Relaxed structures: HfNb2Te6

In HfNb2Te6, every Te atom was replaced by S or Se. Each began in the structure of HfNb2Te6, and the atoms and the lattice relaxed within its symmetry.

HfNb2Te6 (P-31m), relaxed in vdW-DF-cx (VASP):
{"group": "P-31m", "cell": {"a": 6.43, "c": 6.648}, "sites": [["Hf", "1a", 0, 0, 0], ["Nb", "2c", "1/3", "2/3", 0], ["Te", "6k", 0, 0.3368, 0.2757]]}

HfNb2Te6 (P-31m), relaxed in SCAN+rVV10 (VASP):
{"group": "P-31m", "cell": {"a": 6.456, "c": 6.859}, "sites": [["Hf", "1a", 0, 0, 0], ["Nb", "2c", "1/3", "2/3", 0], ["Te", "6k", 0, 0.337, 0.2642]]}

HfNb2Te6 (P-31m), relaxed in LDA (SIESTA):
{"group": "P-31m", "cell": {"a": 6.386, "c": 6.533}, "sites": [["Hf", "1a", 0, 0, 0], ["Nb", "2c", "1/3", "2/3", 0], ["Te", "6k", 0, 0.3364, 0.2775]]}

HfNb2S6 (P-31m), relaxed in rVV10 (our DFT code):
{"group": "P-31m", "cell": {"a": 6.042, "c": 5.892}, "sites": [["Hf", "1a", 0, 0, 0], ["Nb", "2c", "1/3", "2/3", 0], ["S", "6k", 0, 0.3383, 0.2588]]}

HfNb2S6 (P-31m), relaxed in vdW-DF-cx (VASP):
{"group": "P-31m", "cell": {"a": 5.907, "c": 5.796}, "sites": [["Hf", "1a", 0, 0, 0], ["Nb", "2c", "1/3", "2/3", 0], ["S", "6k", 0, 0.3373, 0.2651]]}

HfNb2S6 (P-31m), relaxed in HSE06+D3(BJ) (our DFT code):
{"group": "P-31m", "cell": {"a": 5.862, "c": 5.658}, "sites": [["Hf", "1a", 0, 0, 0], ["Nb", "2c", "1/3", "2/3", 0], ["S", "6k", 0, 0.3397, 0.2679]]}

HfNb2S6 (P-31m), relaxed in LDA (SIESTA):
{"group": "P-31m", "cell": {"a": 5.833, "c": 5.604}, "sites": [["Hf", "1a", 0, 0, 0], ["Nb", "2c", "1/3", "2/3", 0], ["S", "6k", 0, 0.3377, 0.2719]]}

HfNb2Se6 (P-31m), relaxed in rVV10 (our DFT code):
{"group": "P-31m", "cell": {"a": 6.257, "c": 6.256}, "sites": [["Hf", "1a", 0, 0, 0], ["Nb", "2c", "1/3", "2/3", 0], ["Se", "6k", 0, 0.3377, 0.2643]]}

HfNb2Se6 (P-31m), relaxed in vdW-DF-cx (VASP):
{"group": "P-31m", "cell": {"a": 6.091, "c": 6.151}, "sites": [["Hf", "1a", 0, 0, 0], ["Nb", "2c", "1/3", "2/3", 0], ["Se", "6k", 0, 0.3369, 0.2705]]}

HfNb2Se6 (P-31m), relaxed in SCAN+rVV10 (VASP):
{"group": "P-31m", "cell": {"a": 6.162, "c": 6.264}, "sites": [["Hf", "1a", 0, 0, 0], ["Nb", "2c", "1/3", "2/3", 0], ["Se", "6k", 0, 0.337, 0.7408]]}

HfNb2Se6 (P-31m), relaxed in HSE06+D3(BJ) (our DFT code):
{"group": "P-31m", "cell": {"a": 6.041, "c": 5.96}, "sites": [["Hf", "1a", 0, 0, 0], ["Nb", "2c", "1/3", "2/3", 0], ["Se", "6k", 0, 0.339, 0.2747]]}

HfNb2Se6 (P-31m), relaxed in LDA (SIESTA):
{"group": "P-31m", "cell": {"a": 6.043, "c": 6.001}, "sites": [["Hf", "1a", 0, 0, 0], ["Nb", "2c", "1/3", "2/3", 0], ["Se", "6k", 0, 0.3366, 0.2747]]}
